Relaxed structures: Zr3Pd3NiAs4

One point defect at a time was put into Zr3Pd3NiAs4: Ni-on-Zr antisite (next to 5 As, 1 Ni and 4 Pd); Pd vacancy (next to 4 As). The perfect cell has 33 atoms. Its lattice was held, and the atoms relaxed.

Zr3Pd3NiAs4 (Pm), relaxed in r2SCAN:
{"group": "Pm", "cell": {"a": 6.625, "b": 3.903, "c": 7.526, "beta": 90.44}, "sites": [["As", "1a", 0.2788, 0, 0.5339], ["As", "1a", 0.7914, 0, 0.2992], ["As", "1b", 0.271, 0.5, 0.0844], ["As", "1b", 0.7805, 0.5, 0.801], ["Ni", "1a", 0.4029, 0, 0.2316], ["Pd", "1a", 0.8919, 0, 0.6145], ["Pd", "1b", 0.1857, 0.5, 0.7407], ["Pd", "1b", 0.6581, 0.5, 0.115], ["Zr", "1a", 0.0004, 0, 0.0019], ["Zr", "1a", 0.4892, 0, 0.863], ["Zr", "1b", 0.5589, 0.5, 0.4823]]}

Zr3Pd3NiAs4 (Pm), relaxed in PBEsol:
{"group": "Pm", "cell": {"a": 6.54, "b": 3.869, "c": 7.487, "beta": 90.4}, "sites": [["As", "1a", 0.2739, 0, 0.5325], ["As", "1a", 0.7948, 0, 0.2998], ["As", "1b", 0.2726, 0.5, 0.084], ["As", "1b", 0.7818, 0.5, 0.8022], ["Ni", "1a", 0.4033, 0, 0.2324], ["Pd", "1a", 0.8901, 0, 0.6147], ["Pd", "1b", 0.1833, 0.5, 0.7385], ["Pd", "1b", 0.6603, 0.5, 0.1169], ["Zr", "1a", 0.0011, 0, 0.0003], ["Zr", "1a", 0.4897, 0, 0.8617], ["Zr", "1b", 0.558, 0.5, 0.4845]]}

A neutral Ni-on-Zr antisite (next to 5 As, 1 Ni and 4 Pd) in Zr3Pd3NiAs4 (Pm), 33-atom cell, relaxed in r2SCAN:
33
Lattice="6.6251 -3.9027 -0.0124 -0.0434 3.9027 7.5257 -6.6251 -7.8055 0.0124" pbc="T T T"
Zr -3.28 -3.902 1.04
Zr 3.354 -3.902 1.03
As -5.116 -5.914 1.51
As 1.415 -5.86 1.494
As 1.499 -1.889 1.497
Ni -3.479 -7.817 1.752
Pd -1.337 -5.9 1.844
Pd -1.312 -9.738 1.852
Pd -1.257 -1.94 1.931
Pd 0.696 -7.82 2.875
Pd 0.712 -3.904 2.872
Pd 0.646 0.017 2.932
As -1.805 -7.828 3.496
As -1.833 -3.913 3.467
As 4.757 -3.881 3.485
Zr -3.68 -5.87 3.879
Zr 2.92 -5.858 3.879
Zr 2.899 -1.933 3.862
As -5.165 -3.904 5.264
As 1.379 -3.921 5.261
As 1.403 0.027 5.292
Ni -2.582 -3.898 5.711
Ni 3.923 -3.889 5.772
Ni 3.947 -0.01 5.774
Pd 2.188 -1.961 6.646
Pd -4.411 -1.934 6.685
Pd 2.24 1.959 6.685
As -1.818 -5.878 6.781
As -1.828 -1.932 6.78
As 4.791 -1.939 6.862
Zr -6.629 -3.891 7.512
Zr -0.116 -3.923 7.496
Zr -0.068 0.01 7.503

A neutral Ni-on-Zr antisite (next to 5 As, 1 Ni and 4 Pd) in Zr3Pd3NiAs4 (Pm), 33-atom cell, relaxed in PBEsol:
33
Lattice="6.5402 -3.8689 -0.0103 -0.0405 3.8689 7.4865 -6.5402 -7.7377 0.0103" pbc="T T T"
Zr -3.236 -3.855 1.043
Zr 3.308 -3.879 1.035
As -5.043 -5.862 1.49
As 1.382 -5.808 1.478
As 1.482 -1.877 1.483
Ni -3.405 -7.752 1.684
Pd -1.274 -9.658 1.865
Pd -1.305 -5.845 1.854
Pd -1.215 -1.922 1.944
Pd 0.701 -7.753 2.862
Pd 0.708 -3.874 2.865
Pd 0.663 0.02 2.91
As -1.763 -7.76 3.479
As -1.784 -3.878 3.463
As 4.725 -3.848 3.477
Zr -3.632 -5.813 3.844
Zr 2.884 -5.806 3.843
Zr 2.862 -1.922 3.83
As -5.129 -3.868 5.231
As 1.334 -3.892 5.235
As 1.36 0.031 5.262
Ni -2.563 -3.864 5.69
Ni 3.869 -3.854 5.735
Ni 3.88 -0.01 5.734
Pd -4.356 -1.925 6.638
Pd 2.145 -1.945 6.598
Pd 2.206 1.952 6.639
As -1.801 -5.827 6.748
As -1.805 -1.916 6.748
As 4.72 -1.921 6.83
Zr -6.552 -3.862 7.485
Zr -0.115 -3.891 7.48
Zr -0.066 0.017 7.485

A neutral Pd vacancy (next to 4 As) in Zr3Pd3NiAs4 (Pm), 33-atom cell, relaxed in r2SCAN:
32
Lattice="6.6251 -3.9027 -0.0124 -0.0434 3.9027 7.5257 -6.6251 -7.8055 0.0124" pbc="T T T"
Zr -6.597 -7.807 0.021
Zr -3.248 -7.81 1.022
Zr -3.261 -3.908 1.026
Zr 3.375 -3.894 1.015
As 1.44 -5.85 1.508
As 1.411 -1.85 1.547
As -5.21 -5.96 1.568
Pd -1.23 -5.845 1.94
Pd -1.242 -9.773 1.962
Pd -1.243 -1.944 1.958
Pd 0.723 -7.843 2.889
Pd 0.712 -3.862 2.876
As -1.869 -7.803 3.492
As -1.864 -3.901 3.5
As 4.738 -3.909 3.466
Zr -3.709 -5.851 3.935
Zr 2.897 -5.85 3.9
Zr 2.92 -1.959 3.911
As 1.355 0.004 5.16
As -5.271 -3.907 5.294
As 1.349 -3.901 5.273
Ni -2.71 -3.902 5.792
Ni 3.909 -3.904 5.772
Ni 3.942 0 5.776
Pd -4.404 -1.943 6.699
Pd 2.207 -1.926 6.656
Pd 2.214 1.919 6.678
As -1.83 -5.859 6.892
As 4.78 -1.952 6.896
As -1.823 -1.948 6.893
Zr -0.044 -3.926 7.522
Zr -0.031 0.025 7.459

A neutral Pd vacancy (next to 4 As) in Zr3Pd3NiAs4 (Pm), 33-atom cell, relaxed in PBEsol:
32
Lattice="6.5402 -3.8689 -0.0103 -0.0405 3.8689 7.4865 -6.5402 -7.7377 0.0103" pbc="T T T"
Zr -0.003 -7.764 0.01
Zr -6.522 -7.74 0.022
Zr -3.21 -7.744 1.028
Zr -3.225 -3.875 1.03
Zr 3.329 -3.857 1.024
As 1.415 -5.797 1.488
As 1.382 -1.828 1.538
As -5.154 -5.917 1.558
Pd -1.197 -5.794 1.944
Pd -1.208 -9.688 1.97
Pd -1.21 -1.928 1.967
Pd 0.725 -7.771 2.873
Pd 0.718 -3.83 2.865
As -1.808 -7.732 3.484
As -1.805 -3.869 3.493
As 4.727 -3.876 3.463
Zr -3.655 -5.8 3.896
Zr 2.871 -5.799 3.865
Zr 2.896 -1.943 3.875
As 1.307 0.005 5.106
As 1.317 -3.869 5.243
As -5.224 -3.873 5.257
Ni 3.859 -3.872 5.739
Ni 3.89 0 5.737
Ni -2.675 -3.868 5.755
Pd 2.163 -1.903 6.602
Pd 2.169 1.901 6.627
Pd -4.36 -1.931 6.652
As -1.818 -5.808 6.859
As -1.806 -1.932 6.86
As 4.703 -1.933 6.869
Zr -0.03 0.028 7.433
